Relaxed structures: BaSrHf2O6

Hydrostatic pressure was applied to BaSrHf2O6. The atoms and the lattice relaxed at each pressure.

BaSrHf2O6 (R3), relaxed in SCAN+rVV10 (VASP):
{"group": "R3", "cell": {"a": 5.644, "c": 16.423}, "sites": [["Ba", "3a", 0, 0, 0.1253], ["Hf", "3a", 0, 0, 0.3433], ["Hf", "3a", 0, 0, 0.6557], ["O", "9b", 0.0119, 0.3966, 0.9297], ["O", "9b", 0.1059, 0.7598, 0.4074], ["Sr", "3a", 0, 0, 0.8644]]}

BaSrHf2O6 (R3), relaxed in optB88-vdW (CP2K):
{"group": "R3", "cell": {"a": 5.699, "c": 16.634}, "sites": [["Ba", "3a", 0, 0, 0.8754], ["Hf", "3a", 0, 0, 0.3439], ["Hf", "3a", 0, 0, 0.6571], ["O", "9b", 0.0128, 0.5708, 0.9266], ["O", "9b", 0.0607, 0.3454, 0.4029], ["Sr", "3a", 0, 0, 0.1351]]}

BaSrHf2O6 (R3), at 2.5 GPa, relaxed in r2SCAN (our DFT code):
{"group": "R3", "cell": {"a": 5.659, "c": 16.34}, "sites": [["Ba", "3a", 0, 0, 0.1249], ["Hf", "3a", 0, 0, 0.3432], ["Hf", "3a", 0, 0, 0.6556], ["O", "9b", 0.0127, 0.3945, 0.9291], ["O", "9b", 0.1055, 0.7588, 0.4082], ["Sr", "3a", 0, 0, 0.8643]]}

BaSrHf2O6 (R3), at 2.5 GPa, relaxed in PBEsol (our DFT code):
{"group": "R3", "cell": {"a": 5.635, "c": 16.178}, "sites": [["Ba", "3a", 0, 0, 0.1251], ["Hf", "3a", 0, 0, 0.3435], ["Hf", "3a", 0, 0, 0.6553], ["O", "9b", 0.0136, 0.396, 0.9282], ["O", "9b", 0.1051, 0.7577, 0.4089], ["Sr", "3a", 0, 0, 0.8647]]}

BaSrHf2O6 (R3), at 2.5 GPa, relaxed in SCAN+rVV10 (VASP):
{"group": "R3", "cell": {"a": 5.62, "c": 16.235}, "sites": [["Ba", "3a", 0, 0, 0.1246], ["Hf", "3a", 0, 0, 0.3436], ["Hf", "3a", 0, 0, 0.6553], ["O", "9b", 0.0123, 0.3975, 0.929], ["O", "9b", 0.1077, 0.7614, 0.4083], ["Sr", "3a", 0, 0, 0.8648]]}

BaSrHf2O6 (R3), at 2.5 GPa, relaxed in optB88-vdW (CP2K):
{"group": "R3", "cell": {"a": 5.671, "c": 16.433}, "sites": [["Ba", "3a", 0, 0, 0.876], ["Hf", "3a", 0, 0, 0.3444], ["Hf", "3a", 0, 0, 0.6568], ["O", "9b", 0.0132, 0.5688, 0.9256], ["O", "9b", 0.0618, 0.3459, 0.4037], ["Sr", "3a", 0, 0, 0.135]]}

BaSrHf2O6 (R3), at 5 GPa, relaxed in r2SCAN (our DFT code):
{"group": "R3", "cell": {"a": 5.635, "c": 16.162}, "sites": [["Ba", "3a", 0, 0, 0.1243], ["Hf", "3a", 0, 0, 0.3435], ["Hf", "3a", 0, 0, 0.6552], ["O", "9b", 0.0131, 0.3955, 0.9284], ["O", "9b", 0.1073, 0.7604, 0.409], ["Sr", "3a", 0, 0, 0.8647]]}

BaSrHf2O6 (R3), at 5 GPa, relaxed in PBEsol (our DFT code):
{"group": "R3", "cell": {"a": 5.611, "c": 15.997}, "sites": [["Ba", "3a", 0, 0, 0.8756], ["Hf", "3a", 0, 0, 0.3451], ["Hf", "3a", 0, 0, 0.6562], ["O", "9b", 0.0144, 0.5739, 0.9235], ["O", "9b", 0.0639, 0.3473, 0.4059], ["Sr", "3a", 0, 0, 0.1348]]}

BaSrHf2O6 (R3), at 5 GPa, relaxed in SCAN+rVV10 (VASP):
{"group": "R3", "cell": {"a": 5.597, "c": 16.063}, "sites": [["Ba", "3a", 0, 0, 0.876], ["Hf", "3a", 0, 0, 0.345], ["Hf", "3a", 0, 0, 0.6562], ["O", "9b", 0.0132, 0.5703, 0.9243], ["O", "9b", 0.0653, 0.346, 0.4051], ["Sr", "3a", 0, 0, 0.1347]]}

BaSrHf2O6 (R3), at 5 GPa, relaxed in optB88-vdW (CP2K):
{"group": "R3", "cell": {"a": 5.645, "c": 16.249}, "sites": [["Ba", "3a", 0, 0, 0.8767], ["Hf", "3a", 0, 0, 0.3447], ["Hf", "3a", 0, 0, 0.6565], ["O", "9b", 0.0134, 0.5667, 0.9247], ["O", "9b", 0.0629, 0.3463, 0.4044], ["Sr", "3a", 0, 0, 0.1347]]}

BaSrHf2O6 (R3), at 10 GPa, relaxed in r2SCAN (our DFT code):
{"group": "R3", "cell": {"a": 5.594, "c": 15.828}, "sites": [["Ba", "3a", 0, 0, 0.8771], ["Hf", "3a", 0, 0, 0.3453], ["Hf", "3a", 0, 0, 0.656], ["O", "9b", 0.014, 0.5699, 0.9227], ["O", "9b", 0.0648, 0.3471, 0.4064], ["Sr", "3a", 0, 0, 0.1341]]}

BaSrHf2O6 (R3), at 10 GPa, relaxed in PBEsol (our DFT code):
{"group": "R3", "cell": {"a": 5.57, "c": 15.649}, "sites": [["Ba", "3a", 0, 0, 0.1225], ["Hf", "3a", 0, 0, 0.3443], ["Hf", "3a", 0, 0, 0.6543], ["O", "9b", 0.0147, 0.4, 0.9259], ["O", "9b", 0.1109, 0.7628, 0.4115], ["Sr", "3a", 0, 0, 0.8667]]}

BaSrHf2O6 (R3), at 10 GPa, relaxed in SCAN+rVV10 (VASP):
{"group": "R3", "cell": {"a": 5.558, "c": 15.734}, "sites": [["Ba", "3a", 0, 0, 0.1222], ["Hf", "3a", 0, 0, 0.3443], ["Hf", "3a", 0, 0, 0.6546], ["O", "9b", 0.0134, 0.4015, 0.9267], ["O", "9b", 0.1131, 0.7662, 0.4107], ["Sr", "3a", 0, 0, 0.8667]]}

BaSrHf2O6 (R3), at 10 GPa, relaxed in optB88-vdW (CP2K):
{"group": "R3", "cell": {"a": 5.6, "c": 15.921}, "sites": [["Ba", "3a", 0, 0, 0.1219], ["Hf", "3a", 0, 0, 0.3439], ["Hf", "3a", 0, 0, 0.6548], ["O", "9b", 0.0136, 0.3984, 0.9275], ["O", "9b", 0.1167, 0.7699, 0.4101], ["Sr", "3a", 0, 0, 0.8664]]}
